Relaxed structures: TaNb2SiC4

In TaNb2SiC4, one C atom in 16 (next to 3 Nb and 1 Si) was replaced by B or N. All runs used one cell of 32 atoms, in which the atoms and the lattice relaxed.

TaNb2SiC4 (P3m1), relaxed in r2SCAN-L (VASP):
{"group": "P3m1", "cell": {"a": 3.296, "c": 11.272}, "sites": [["C", "1a", 0, 0, 0.0007], ["C", "1a", 0, 0, 0.4828], ["C", "1b", "1/3", "2/3", 0.7445], ["C", "1c", "2/3", "1/3", 0.2637], ["Nb", "1b", "1/3", "2/3", 0.5609], ["Nb", "1c", "2/3", "1/3", 0.0693], ["Si", "1a", 0, 0, 0.3117], ["Ta", "1a", 0, 0, 0.8145]]}

TaNb2SiC4 (P3m1), relaxed in HSE06 (our DFT code):
{"group": "P3m1", "cell": {"a": 3.284, "c": 11.187}, "sites": [["C", "1a", 0, 0, 0.0014], ["C", "1a", 0, 0, 0.4842], ["C", "1b", "1/3", "2/3", 0.7446], ["C", "1c", "2/3", "1/3", 0.2633], ["Nb", "1b", "1/3", "2/3", 0.5609], ["Nb", "1c", "2/3", "1/3", 0.0685], ["Si", "1a", 0, 0, 0.3107], ["Ta", "1a", 0, 0, 0.8144]]}

B substituting for C (next to 3 Nb and 1 Si) in TaNb2SiC4 (P3m1), 1 in 16, relaxed in r2SCAN (our DFT code):
{"group": "P3m1", "cell": {"a": 6.606, "c": 11.263}, "sites": [["B", "1a", 0, 0, 0.4939], ["C", "1a", 0, 0, 0.9962], ["C", "1b", "1/3", "2/3", 0.262], ["C", "1c", "2/3", "1/3", 0.7441], ["C", "3d", 0.1677, 0.3353, 0.7474], ["C", "3d", 0.3346, 0.1673, 0.2614], ["C", "3d", 0.5013, 0.0026, 0.0015], ["C", "3d", 0.5018, 0.0035, 0.481], ["Nb", "1b", "1/3", "2/3", 0.0671], ["Nb", "1c", "2/3", "1/3", 0.5579], ["Nb", "3d", 0.1745, 0.3491, 0.5638], ["Nb", "3d", 0.3304, 0.1652, 0.0689], ["Si", "1a", 0, 0, 0.3097], ["Si", "3d", 0.5003, 0.0005, 0.3107], ["Ta", "1a", 0, 0, 0.8106], ["Ta", "3d", 0.501, 0.0021, 0.8155]]}

B substituting for C (next to 3 Nb and 1 Si) in TaNb2SiC4 (P3m1), 1 in 16, relaxed in PBEsol (our DFT code):
{"group": "P3m1", "cell": {"a": 6.565, "c": 11.224}, "sites": [["B", "1a", 0, 0, 0.4936], ["C", "1a", 0, 0, 0.9948], ["C", "1b", "1/3", "2/3", 0.2615], ["C", "1c", "2/3", "1/3", 0.7442], ["C", "3d", 0.1681, 0.3362, 0.7474], ["C", "3d", 0.3345, 0.1672, 0.2612], ["C", "3d", 0.5016, 0.0031, 0.0018], ["C", "3d", 0.5017, 0.0035, 0.4809], ["Nb", "1b", "1/3", "2/3", 0.0679], ["Nb", "1c", "2/3", "1/3", 0.5585], ["Nb", "3d", 0.1749, 0.3497, 0.5644], ["Nb", "3d", 0.3293, 0.1646, 0.0697], ["Si", "1a", 0, 0, 0.3084], ["Si", "3d", 0.5003, 0.0006, 0.3099], ["Ta", "1a", 0, 0, 0.8095], ["Ta", "3d", 0.5012, 0.0024, 0.816]]}

B substituting for C (next to 3 Nb and 1 Si) in TaNb2SiC4 (P3m1), 1 in 16, relaxed in r2SCAN-L (VASP):
{"group": "P3m1", "cell": {"a": 6.608, "c": 11.301}, "sites": [["B", "1a", 0, 0, 0.4924], ["C", "1a", 0, 0, 0.9968], ["C", "1b", "1/3", "2/3", 0.2621], ["C", "1c", "2/3", "1/3", 0.7435], ["C", "3d", 0.1676, 0.3351, 0.7468], ["C", "3d", 0.3347, 0.1674, 0.2615], ["C", "3d", 0.5013, 0.0026, 0.0018], ["C", "3d", 0.5017, 0.0034, 0.4804], ["Nb", "1b", "1/3", "2/3", 0.0676], ["Nb", "1c", "2/3", "1/3", 0.5577], ["Nb", "3d", 0.1744, 0.3488, 0.5636], ["Nb", "3d", 0.3305, 0.1653, 0.0695], ["Si", "1a", 0, 0, 0.3096], ["Si", "3d", 0.5003, 0.0006, 0.3107], ["Ta", "1a", 0, 0, 0.8115], ["Ta", "3d", 0.5011, 0.0021, 0.816]]}

B substituting for C (next to 3 Nb and 1 Si) in TaNb2SiC4 (P3m1), 1 in 16, relaxed in HSE06 (our DFT code):
{"group": "P3m1", "cell": {"a": 6.586, "c": 11.206}, "sites": [["B", "1a", 0, 0, 0.4955], ["C", "1a", 0, 0, 0.9971], ["C", "1b", "1/3", "2/3", 0.2614], ["C", "1c", "2/3", "1/3", 0.744], ["C", "3d", 0.1674, 0.3349, 0.7469], ["C", "3d", 0.3342, 0.1671, 0.261], ["C", "3d", 0.5015, 0.0031, 0.0028], ["C", "3d", 0.5019, 0.0039, 0.4813], ["Nb", "1b", "1/3", "2/3", 0.066], ["Nb", "1c", "2/3", "1/3", 0.5575], ["Nb", "3d", 0.1751, 0.3502, 0.564], ["Nb", "3d", 0.3303, 0.1651, 0.0687], ["Si", "1a", 0, 0, 0.3093], ["Si", "3d", 0.5001, 0.0002, 0.3098], ["Ta", "1a", 0, 0, 0.8107], ["Ta", "3d", 0.5011, 0.0022, 0.8158]]}

N substituting for C (next to 3 Nb and 1 Si) in TaNb2SiC4 (P3m1), 1 in 16, relaxed in r2SCAN (our DFT code):
{"group": "P3m1", "cell": {"a": 6.581, "c": 11.206}, "sites": [["C", "1a", 0, 0, 0.9996], ["C", "1b", "1/3", "2/3", 0.2649], ["C", "1c", "2/3", "1/3", 0.7449], ["C", "3d", 0.0009, 0.5004, 0.0016], ["C", "3d", 0.0047, 0.5023, 0.4862], ["C", "3d", 0.1691, 0.3382, 0.7445], ["C", "3d", 0.3333, 0.1667, 0.2646], ["N", "1a", 0, 0, 0.469], ["Nb", "1b", "1/3", "2/3", 0.0708], ["Nb", "1c", "2/3", "1/3", 0.563], ["Nb", "3d", 0.1599, 0.3198, 0.5607], ["Nb", "3d", 0.3319, 0.166, 0.0677], ["Si", "1a", 0, 0, 0.3082], ["Si", "3d", 0.0007, 0.5003, 0.3133], ["Ta", "1a", 0, 0, 0.8098], ["Ta", "3d", 0.5001, 0.0002, 0.8154]]}

N substituting for C (next to 3 Nb and 1 Si) in TaNb2SiC4 (P3m1), 1 in 16, relaxed in PBEsol (our DFT code):
{"group": "P3m1", "cell": {"a": 6.543, "c": 11.161}, "sites": [["C", "1a", 0, 0, 0.0003], ["C", "1b", "1/3", "2/3", 0.2643], ["C", "1c", "2/3", "1/3", 0.745], ["C", "3d", 0.0011, 0.5006, 0.0013], ["C", "3d", 0.0047, 0.5023, 0.4859], ["C", "3d", 0.1684, 0.3368, 0.7444], ["C", "3d", 0.3332, 0.1666, 0.2643], ["N", "1a", 0, 0, 0.4705], ["Nb", "1b", "1/3", "2/3", 0.0712], ["Nb", "1c", "2/3", "1/3", 0.5632], ["Nb", "3d", 0.1604, 0.3209, 0.561], ["Nb", "3d", 0.3326, 0.1663, 0.0685], ["Si", "1a", 0, 0, 0.3077], ["Si", "3d", 0.0005, 0.5003, 0.3123], ["Ta", "1a", 0, 0, 0.8115], ["Ta", "3d", 0, 0.5, 0.815]]}

N substituting for C (next to 3 Nb and 1 Si) in TaNb2SiC4 (P3m1), 1 in 16, relaxed in r2SCAN-L (VASP):
{"group": "P3m1", "cell": {"a": 6.583, "c": 11.246}, "sites": [["C", "1a", 0, 0, 0.9994], ["C", "1b", "1/3", "2/3", 0.265], ["C", "1c", "2/3", "1/3", 0.744], ["C", "3d", 0.0008, 0.5004, 0.0023], ["C", "3d", 0.0049, 0.5024, 0.4853], ["C", "3d", 0.1694, 0.3389, 0.744], ["C", "3d", 0.3332, 0.1666, 0.2646], ["N", "1a", 0, 0, 0.4684], ["Nb", "1b", "1/3", "2/3", 0.0715], ["Nb", "1c", "2/3", "1/3", 0.5626], ["Nb", "3d", 0.1597, 0.3195, 0.5607], ["Nb", "3d", 0.3316, 0.1658, 0.0682], ["Si", "1a", 0, 0, 0.3081], ["Si", "3d", 0.0007, 0.5003, 0.3133], ["Ta", "1a", 0, 0, 0.8098], ["Ta", "3d", 0.5003, 0.0007, 0.8161]]}

N substituting for C (next to 3 Nb and 1 Si) in TaNb2SiC4 (P3m1), 1 in 16, relaxed in HSE06 (our DFT code):
{"group": "P3m1", "cell": {"a": 6.56, "c": 11.155}, "sites": [["C", "1a", 0, 0, 0], ["C", "1b", "1/3", "2/3", 0.2649], ["C", "1c", "2/3", "1/3", 0.7439], ["C", "3d", 0.0007, 0.5004, 0.0028], ["C", "3d", 0.0055, 0.5028, 0.4874], ["C", "3d", 0.1697, 0.3395, 0.7441], ["C", "3d", 0.3337, 0.1668, 0.2643], ["N", "1a", 0, 0, 0.4685], ["Nb", "1b", "1/3", "2/3", 0.071], ["Nb", "1c", "2/3", "1/3", 0.563], ["Nb", "3d", 0.1592, 0.3183, 0.5605], ["Nb", "3d", 0.3313, 0.1657, 0.0672], ["Si", "1a", 0, 0, 0.3072], ["Si", "3d", 0.0008, 0.5004, 0.3125], ["Ta", "1a", 0, 0, 0.809], ["Ta", "3d", 0.5004, 0.0008, 0.816]]}
